Relaxed structures: P

Sheets with different numbers of (0001) layers were taken from layered P, stacked as in the bulk. Each sheet stands free in vacuum, and its atoms and in-plane lattice relaxed.

P (P-3m1), relaxed in rev-vdW-DF2 (Quantum ESPRESSO):
{"group": "P-3m1", "cell": {"a": 3.298, "c": 4.08}, "sites": [["P", "2d", "1/3", "2/3", 0.1523]]}

P (P-3m1), relaxed in LDA (VASP):
{"group": "P-3m1", "cell": {"a": 3.241, "c": 3.912}, "sites": [["P", "2d", "1/3", "2/3", 0.1586]]}

A sheet of P (P-3m1), 1 layer, relaxed in rev-vdW-DF2 (Quantum ESPRESSO):
2
Lattice="3.2759 0 0 -1.638 2.8371 0 0 0 14.2398" pbc="T T F"
P 1.638 0.946 6.495
P 0 1.891 7.745

A sheet of P (P-3m1), 1 layer, relaxed in LDA (VASP):
2
Lattice="3.2217 0 0 -1.6108 2.79 0 0 0 14.2398" pbc="T T F"
P 1.611 0.93 6.5
P 0 1.86 7.74

A sheet of P (P-3m1), 1 layer, relaxed in r2SCAN+D3(BJ) (VASP):
2
Lattice="3.2566 0 0 -1.6283 2.8203 0 0 0 14.2398" pbc="T T F"
P 1.628 0.94 6.511
P 0 1.88 7.729

A sheet of P (P-3m1), 2 layers, relaxed in rev-vdW-DF2 (Quantum ESPRESSO):
4
Lattice="3.2801 0 0 -1.64 2.8406 0 0 0 18.479" pbc="T T F"
P 1.64 0.947 6.343
P 0 1.894 7.593
P 1.64 0.947 10.886
P 0 1.894 12.136

A sheet of P (P-3m1), 2 layers, relaxed in LDA (VASP):
4
Lattice="3.2281 0 0 -1.614 2.7956 0 0 0 18.479" pbc="T T F"
P 1.614 0.932 6.432
P 0 1.864 7.672
P 1.614 0.932 10.807
P 0 1.864 12.047

A sheet of P (P-3m1), 2 layers, relaxed in r2SCAN+D3(BJ) (VASP):
4
Lattice="3.2566 0 0 -1.6283 2.8203 0 0 0 18.479" pbc="T T F"
P 1.628 0.94 6.316
P 0 1.88 7.534
P 1.628 0.94 10.945
P 0 1.88 12.162

A sheet of P (P-3m1), 3 layers, relaxed in rev-vdW-DF2 (Quantum ESPRESSO):
6
Lattice="3.282 0 0 -1.641 2.8423 0 0 0 22.7181" pbc="T T F"
P 1.641 0.947 6.196
P 0 1.895 7.445
P 1.641 0.947 10.734
P 0 1.895 11.984
P 1.641 0.947 15.273
P 0 1.895 16.522

A sheet of P (P-3m1), 3 layers, relaxed in LDA (VASP):
6
Lattice="3.232 0 0 -1.616 2.799 0 0 0 22.7181" pbc="T T F"
P 1.616 0.933 6.408
P 0 1.866 7.648
P 1.616 0.933 10.738
P 0 1.866 11.98
P 1.616 0.933 15.071
P 0 1.866 16.31

A sheet of P (P-3m1), 3 layers, relaxed in r2SCAN+D3(BJ) (VASP):
6
Lattice="3.2569 0 0 -1.6285 2.8206 0 0 0 22.7181" pbc="T T F"
P 1.628 0.94 6.127
P 0 1.88 7.345
P 1.628 0.94 10.751
P 0 1.88 11.968
P 1.628 0.94 15.374
P 0 1.88 16.591
